Hf4ZnGa (P4/mcc)

The starting structure is a calculated one from the Alexandria database (agm003750623).

How was it computed?
We optimised the atoms and lattice with plane-wave r2SCAN in our DFT code, keeping the symmetry. We then ran the hybrid HSE06 (our DFT code) on the result. For comparison we relaxed it with PBEsol (our DFT code) and the machine-learned potential PET-OMat-S.

Computing times, on virtual CPUs of a shared AMD EPYC server
Method | k-points | One run
r2SCAN (our DFT code) | 5×5×6 | 92 s on 1 CPU
r2SCAN (VASP) | 5×5×6 | not given
PBEsol (our DFT code) | 5×5×6 | 75 s on 1 CPU
r2SCAN+SOC (our DFT code) | 5×5×6 | 2 min on 4 CPUs
TASK (VASP) | 5×5×6 | not given
HSE06 (our DFT code) | 5×5×6 | 88 s on 12 CPUs
HSE03 (our DFT code) | 5×5×6 | 1.8 min on 12 CPUs
PET-OMat-S | n/a | under 1 s on 1 CPU
One run is the wall time to compute the 12-atom cell from scratch, at fixed geometry with those k-points, plus any analysis of its bands, orbitals and charges, which differs between methods.

HSE06 tends to make a metal's bands too wide and its moments too large, so a GGA is often nearer to measurement. The density of states is a broadened average over interpolated bands, and can be 20% or more from the value at the Fermi level itself.

Where are the atoms?
data_Hf4ZnGa
_symmetry_space_group_name_H-M 'P4/mcc'
_symmetry_Int_Tables_number 124
_cell_length_a 6.728
_cell_length_b 6.728
_cell_length_c 5.16
_cell_angle_alpha 90
_cell_angle_beta 90
_cell_angle_gamma 90
loop_
_atom_site_label
_atom_site_fract_x
_atom_site_fract_y
_atom_site_fract_z
Zn1 0 0 0.25
Ga1 0.5 0.5 0.25
Hf1 0.1533 0.3477 0

What does the calculation predict?
Property | r2SCAN | HSE06 | PBEsol | PET-OMat-S
Formation energy (eV/atom) | −0.296 | n/a | −0.276 | −0.243
Volume per atom (Å³) | 19.46 | n/a | 18.95 | 19.71
Bulk modulus (GPa) | n/a | n/a | 121 | 109
Density of states within 0.4 eV of E_F (states/eV per atom) | 1.03 | 0.85 | 1.05 | n/a
Shear modulus (GPa) | n/a | n/a | 47 | 46
Debye temperature from elasticity (K) | n/a | n/a | 245 | 242
Highest phonon at Γ (cm⁻¹) | n/a | n/a | 274 | 274

It has no band gap in r2SCAN, and the states at the Fermi level are mainly Hf d. It has none in HSE06 or HSE03 either.

What is known of its stability?
At 0 K, PBEsol finds no imaginary vibration at the zone centre.